Relaxed structures: ZnNb2Se6

Hydrostatic pressure was applied to ZnNb2Se6. The atoms and the lattice relaxed at each pressure.

ZnNb2Se6 (P42/mnm), at 2 GPa, relaxed in PBE (VASP):
{"group": "P4_2/mnm", "cell": {"a": 6.15, "c": 11.059}, "sites": [["Nb", "4e", 0, 0, 0.3461], ["Se", "4f", 0.21, 0.79, 0.5], ["Se", "8j", 0.2029, 0.7971, 0.1738], ["Zn", "2a", 0, 0, 0]]}

ZnNb2Se6 (P42/mnm), at 4 GPa, relaxed in PBE (VASP):
{"group": "P4_2/mnm", "cell": {"a": 6.096, "c": 10.986}, "sites": [["Nb", "4e", 0, 0, 0.3468], ["Se", "4f", 0.212, 0.788, 0.5], ["Se", "8j", 0.203, 0.797, 0.1737], ["Zn", "2a", 0, 0, 0]]}

ZnNb2Se6 (P42/mnm), at 6 GPa, relaxed in PBE (VASP):
{"group": "P4_2/mnm", "cell": {"a": 6.05, "c": 10.916}, "sites": [["Nb", "4e", 0, 0, 0.3474], ["Se", "4f", 0.2137, 0.7863, 0.5], ["Se", "8j", 0.2031, 0.7969, 0.1736], ["Zn", "2a", 0, 0, 0]]}

ZnNb2Se6 (P42/mnm), at 8 GPa, relaxed in PBE (VASP):
{"group": "P4_2/mnm", "cell": {"a": 6.009, "c": 10.849}, "sites": [["Nb", "4e", 0, 0, 0.3479], ["Se", "4f", 0.2152, 0.7848, 0.5], ["Se", "8j", 0.2031, 0.7969, 0.1735], ["Zn", "2a", 0, 0, 0]]}
